Relaxed structures: Fe4Pt2Pd5Ni5

The amount of Li in Fe4Pt2Pd5Ni5 was varied, by putting it in place of one Ni atom (site 3 of 3) in cells of 32 and 16 atoms. In each cell the atoms and the lattice relaxed.

Li substituting for Ni (site 3 of 3) in Fe4Pt2Pd5Ni5 (Cm), 10% Li, spin-polarized, relaxed in PBEsol:
32
Lattice="0 -7.4803 0 -5.1523 3.7401 -5.1538 5.301 -3.7401 -5.3026" pbc="T T T"
Fe 0.121 -3.74 -10.387
Ni -1.175 -5.553 -9.126
Pt 1.415 -5.569 -9.144
Ni -1.175 -1.928 -9.126
Pt 1.415 -1.911 -9.144
Fe 2.706 -7.48 -7.889
Fe 2.699 -3.74 -7.862
Fe -2.471 -3.74 -7.825
Ni 0.118 -3.74 -7.843
Pd 0.096 0 -7.836
Ni 1.397 -5.557 -6.558
Ni 1.397 -1.923 -6.558
Pd -1.192 -5.565 -6.54
Ni -3.819 -1.866 -6.473
Pd -1.192 -1.915 -6.54
Ni -3.819 1.866 -6.473
Pd 2.647 -7.48 -5.289
Fe 0.104 -3.74 -5.278
Pd 2.744 -3.74 -5.258
Fe -5.131 -3.74 -5.164
Pd -2.527 -3.74 -5.162
Pd -2.537 0 -5.232
Fe 0.056 0 -5.216
Ni -1.258 -5.606 -3.909
Pt 1.337 -5.555 -3.915
Ni -1.258 -1.874 -3.909
Pt 1.337 -1.925 -3.915
Li 0.033 -3.74 -2.615
Fe 2.641 -3.74 -2.643
Pd 0.033 0 -2.607
Pd -1.259 -5.547 -1.316
Pd -1.259 -1.933 -1.316

Li substituting for Ni (site 3 of 3) in Fe4Pt2Pd5Ni5 (Cm), 20% Li, spin-polarized, relaxed in PBEsol:
16
Lattice="-0.0612 0 5.2475 5.2477 -3.7206 -0.0612 5.2477 3.7206 -0.0612" pbc="T T T"
Pd 2.632 0 -0.006
Fe 5.247 0 -0.035
Ni 3.912 -1.851 1.254
Pt 6.519 -1.805 1.262
Pt 6.519 1.805 1.262
Ni 3.912 1.851 1.254
Fe 7.853 0 2.524
Pd 10.453 0 2.507
Fe 2.561 0 2.597
Li 5.219 0 2.573
Ni 6.525 -1.857 3.867
Pd 3.92 -1.795 3.858
Pd 3.92 1.795 3.858
Ni 6.525 1.857 3.867
Pd 7.818 0 5.112
Fe -0.061 0 5.247
